LaMnAsBi (I4/mmm)

This crystal was built from BaMnSbBi (I4/mmm; itself made from BaMnSb2 by substitution) by replacing Sb by As, then replacing Ba by La.

The geometry is from PBE (VASP, 500 eV cutoff) under symmetry constraints. Single-point runs followed with r2SCAN (our DFT code). Values from the machine-learned potential PET-OMat-S and PBEsol (our DFT code) follow a separate relaxation.

Computing times, on virtual CPUs of a shared Intel Xeon (Granite Rapids) server
Method | k-points | One run
PBE (VASP) | 8×8×8 | not given
PBEsol (our DFT code) | 8×8×8 | 2.9 min on 2 CPUs
r2SCAN (our DFT code) | 8×8×8 | 3.8 min on 2 CPUs
PET-OMat-S | n/a | under 1 s on 1 CPU
One run is the wall time to compute the 8-atom cell from scratch, at fixed geometry with those k-points, plus any analysis of its bands, orbitals and charges, which differs between methods.

The density of states is a broadened average over interpolated bands, and can be 20% or more from the value at the Fermi level itself. The formation energy's elemental references include antiferromagnetic fcc Mn. Bulk LaMnAsBi was computed with one antiparallel order, which can lower its symmetry. At its relaxed geometry under PBE, the parallel order ends about 115 meV per magnetic atom higher, and no other order was tried.

Method | Formation energy (eV/atom) | Volume per atom (Å³) | Bulk modulus (GPa) | Density of states at E_F (states/eV per atom)
PBE | −0.636 | 24.66 | n/a | 1.12
PET-OMat-S | −0.621 | 25.06 | 60 | n/a
r2SCAN | n/a | n/a | n/a | 1.03
PBEsol | −0.623 | 23.34 | n/a | 1.10

It has no band gap in PBE, and the states at the Fermi level are mainly Mn d. The hybrid HSEsol in our DFT code has no result, as its electronic state failed the program's own checks.

At 0 K, PET-OMat-S finds no imaginary vibration in a supercell of 32 atoms.

The crystal is tetragonal, I4/mmm (No. 139), with a = 4.323 Å, c = 21.107 Å. Its sites are Mn 4d (0, 1/2, 1/4); As 4e (0, 0, 0.3169); La 4e (0, 0, 0.1292); Bi 4c (0, 1/2, 0).